Relaxed structures: NbIr

The amount of Rh in NbIr was varied, by putting it in place of one Nb atom in cells of 32, 16 and 8 atoms. In each cell the atoms and the lattice relaxed.

NbIr (P4/mmm), relaxed in OFR2 (VASP):
{"group": "P4/mmm", "cell": {"a": 2.847, "c": 3.858}, "sites": [["Ir", "1d", 0.5, 0.5, 0.5], ["Nb", "1a", 0, 0, 0]]}

Rh substituting for Nb in NbIr (P4/mmm), 6.25% Rh, relaxed in r2SCAN (our DFT code):
{"group": "I4/mmm", "cell": {"a": 8.075, "c": 15.458}, "sites": [["Ir", "16n", 0, 0.2462, 0.1259], ["Ir", "16n", 0, 0.2485, 0.3804], ["Nb", "2b", 0, 0, 0.5], ["Nb", "4c", 0, 0.5, 0], ["Nb", "4d", 0, 0.5, 0.25], ["Nb", "4e", 0, 0, 0.257], ["Nb", "8f", 0.25, 0.25, 0.25], ["Nb", "8h", 0.2347, 0.2347, 0], ["Rh", "2a", 0, 0, 0]]}

Rh substituting for Nb in NbIr (P4/mmm), 6.25% Rh, relaxed in PBEsol (our DFT code):
{"group": "I4/mmm", "cell": {"a": 8.012, "c": 15.419}, "sites": [["Ir", "16n", 0, 0.2463, 0.1257], ["Ir", "16n", 0, 0.2491, 0.3791], ["Nb", "2b", 0, 0, 0.5], ["Nb", "4c", 0, 0.5, 0], ["Nb", "4d", 0, 0.5, 0.25], ["Nb", "4e", 0, 0, 0.2564], ["Nb", "8f", 0.25, 0.25, 0.25], ["Nb", "8h", 0.2365, 0.2365, 0], ["Rh", "2a", 0, 0, 0]]}

Rh substituting for Nb in NbIr (P4/mmm), 6.25% Rh, relaxed in OFR2 (VASP):
{"group": "I4/mmm", "cell": {"a": 8.034, "c": 15.414}, "sites": [["Ir", "16n", 0, 0.2464, 0.1259], ["Ir", "16n", 0, 0.2488, 0.3798], ["Nb", "2b", 0, 0, 0.5], ["Nb", "4c", 0, 0.5, 0], ["Nb", "4d", 0, 0.5, 0.25], ["Nb", "4e", 0, 0, 0.2567], ["Nb", "8f", 0.25, 0.25, 0.25], ["Nb", "8h", 0.2356, 0.2356, 0], ["Rh", "2a", 0, 0, 0]]}

Rh substituting for Nb in NbIr (P4/mmm), 6.25% Rh, relaxed in r2SCAN+SOC (our DFT code):
{"group": "I4/mmm", "cell": {"a": 8.069, "c": 15.473}, "sites": [["Ir", "16n", 0, 0.2459, 0.1258], ["Ir", "16n", 0, 0.2488, 0.3802], ["Nb", "2b", 0, 0, 0.5], ["Nb", "4c", 0, 0.5, 0], ["Nb", "4d", 0, 0.5, 0.25], ["Nb", "4e", 0, 0, 0.2568], ["Nb", "8f", 0.25, 0.25, 0.25], ["Nb", "8h", 0.2352, 0.2352, 0], ["Rh", "2a", 0, 0, 0]]}

Rh substituting for Nb in NbIr (P4/mmm), 6.25% Rh, relaxed in HISS (our DFT code):
{"group": "I4/mmm", "cell": {"a": 8.039, "c": 15.302}, "sites": [["Ir", "16n", 0, 0.2458, 0.1258], ["Ir", "16n", 0, 0.2476, 0.3829], ["Nb", "2b", 0, 0, 0.5], ["Nb", "4c", 0, 0.5, 0], ["Nb", "4d", 0, 0.5, 0.25], ["Nb", "4e", 0, 0, 0.2583], ["Nb", "8f", 0.25, 0.25, 0.25], ["Nb", "8h", 0.2322, 0.2322, 0], ["Rh", "2a", 0, 0, 0]]}

Rh substituting for Nb in NbIr (P4/mmm), 6.25% Rh, relaxed in HSE06 (our DFT code):
{"group": "I4/mmm", "cell": {"a": 8.045, "c": 15.375}, "sites": [["Ir", "16n", 0, 0.246, 0.1258], ["Ir", "16n", 0, 0.2478, 0.3817], ["Nb", "2b", 0, 0, 0.5], ["Nb", "4c", 0, 0.5, 0], ["Nb", "4d", 0, 0.5, 0.25], ["Nb", "4e", 0, 0, 0.2579], ["Nb", "8f", 0.25, 0.25, 0.25], ["Nb", "8h", 0.2331, 0.2331, 0], ["Rh", "2a", 0, 0, 0]]}

Rh substituting for Nb in NbIr (P4/mmm), 12.5% Rh, relaxed in r2SCAN (our DFT code):
{"group": "I4/mmm", "cell": {"a": 8.064, "c": 7.705}, "sites": [["Ir", "16n", 0, 0.2475, 0.2561], ["Nb", "2b", 0, 0, 0.5], ["Nb", "4c", 0, 0.5, 0], ["Nb", "8h", 0.2352, 0.2352, 0], ["Rh", "2a", 0, 0, 0]]}

Rh substituting for Nb in NbIr (P4/mmm), 12.5% Rh, relaxed in PBEsol (our DFT code):
{"group": "I4/mmm", "cell": {"a": 7.997, "c": 7.693}, "sites": [["Ir", "16n", 0, 0.2473, 0.2544], ["Nb", "2b", 0, 0, 0.5], ["Nb", "4c", 0, 0.5, 0], ["Nb", "8h", 0.2375, 0.2375, 0], ["Rh", "2a", 0, 0, 0]]}

Rh substituting for Nb in NbIr (P4/mmm), 12.5% Rh, relaxed in OFR2 (VASP):
{"group": "I4/mmm", "cell": {"a": 8.022, "c": 7.685}, "sites": [["Ir", "16n", 0, 0.2475, 0.2554], ["Nb", "2b", 0, 0, 0.5], ["Nb", "4c", 0, 0.5, 0], ["Nb", "8h", 0.2362, 0.2362, 0], ["Rh", "2a", 0, 0, 0]]}

Rh substituting for Nb in NbIr (P4/mmm), 12.5% Rh, relaxed in r2SCAN+SOC (our DFT code):
{"group": "I4/mmm", "cell": {"a": 8.057, "c": 7.716}, "sites": [["Ir", "16n", 0, 0.2474, 0.2558], ["Nb", "2b", 0, 0, 0.5], ["Nb", "4c", 0, 0.5, 0], ["Nb", "8h", 0.2356, 0.2356, 0], ["Rh", "2a", 0, 0, 0]]}

Rh substituting for Nb in NbIr (P4/mmm), 12.5% Rh, relaxed in HISS (our DFT code):
{"group": "I4/mmm", "cell": {"a": 8.022, "c": 7.632}, "sites": [["Ir", "16n", 0, 0.2479, 0.2567], ["Nb", "2b", 0, 0, 0.5], ["Nb", "4c", 0, 0.5, 0], ["Nb", "8h", 0.2333, 0.2333, 0], ["Rh", "2a", 0, 0, 0]]}

Rh substituting for Nb in NbIr (P4/mmm), 12.5% Rh, relaxed in HSE06 (our DFT code):
{"group": "I4/mmm", "cell": {"a": 8.032, "c": 7.665}, "sites": [["Ir", "16n", 0, 0.2478, 0.2563], ["Nb", "2b", 0, 0, 0.5], ["Nb", "4c", 0, 0.5, 0], ["Nb", "8h", 0.2338, 0.2338, 0], ["Rh", "2a", 0, 0, 0]]}

Rh substituting for Nb in NbIr (P4/mmm), 25% Rh, relaxed in r2SCAN (our DFT code):
{"group": "I4/mmm", "cell": {"a": 5.616, "c": 7.739}, "sites": [["Ir", "8f", 0.25, 0.25, 0.25], ["Nb", "2b", 0, 0, 0.5], ["Nb", "4c", 0, 0.5, 0], ["Rh", "2a", 0, 0, 0]]}

Rh substituting for Nb in NbIr (P4/mmm), 25% Rh, relaxed in PBEsol (our DFT code):
{"group": "I4/mmm", "cell": {"a": 5.58, "c": 7.711}, "sites": [["Ir", "8f", 0.25, 0.25, 0.25], ["Nb", "2b", 0, 0, 0.5], ["Nb", "4c", 0, 0.5, 0], ["Rh", "2a", 0, 0, 0]]}

Rh substituting for Nb in NbIr (P4/mmm), 25% Rh, relaxed in WC (Quantum ESPRESSO):
{"group": "I4/mmm", "cell": {"a": 5.593, "c": 7.724}, "sites": [["Ir", "8f", 0.25, 0.25, 0.25], ["Nb", "2b", 0, 0, 0.5], ["Nb", "4c", 0, 0.5, 0], ["Rh", "2a", 0, 0, 0]]}

Rh substituting for Nb in NbIr (P4/mmm), 25% Rh, relaxed in OFR2 (VASP):
{"group": "I4/mmm", "cell": {"a": 5.593, "c": 7.713}, "sites": [["Ir", "8f", 0.25, 0.25, 0.25], ["Nb", "2b", 0, 0, 0.5], ["Nb", "4c", 0, 0.5, 0], ["Rh", "2a", 0, 0, 0]]}

Rh substituting for Nb in NbIr (P4/mmm), 25% Rh, relaxed in r2SCAN+SOC (our DFT code):
{"group": "I4/mmm", "cell": {"a": 5.614, "c": 7.745}, "sites": [["Ir", "8f", 0.25, 0.25, 0.25], ["Nb", "2b", 0, 0, 0.5], ["Nb", "4c", 0, 0.5, 0], ["Rh", "2a", 0, 0, 0]]}

Rh substituting for Nb in NbIr (P4/mmm), 25% Rh, relaxed in HISS (our DFT code):
{"group": "I4/mmm", "cell": {"a": 5.58, "c": 7.672}, "sites": [["Ir", "8f", 0.25, 0.25, 0.25], ["Nb", "2b", 0, 0, 0.5], ["Nb", "4c", 0, 0.5, 0], ["Rh", "2a", 0, 0, 0]]}

Rh substituting for Nb in NbIr (P4/mmm), 25% Rh, relaxed in HSE06 (our DFT code):
{"group": "I4/mmm", "cell": {"a": 5.591, "c": 7.699}, "sites": [["Ir", "8f", 0.25, 0.25, 0.25], ["Nb", "2b", 0, 0, 0.5], ["Nb", "4c", 0, 0.5, 0], ["Rh", "2a", 0, 0, 0]]}
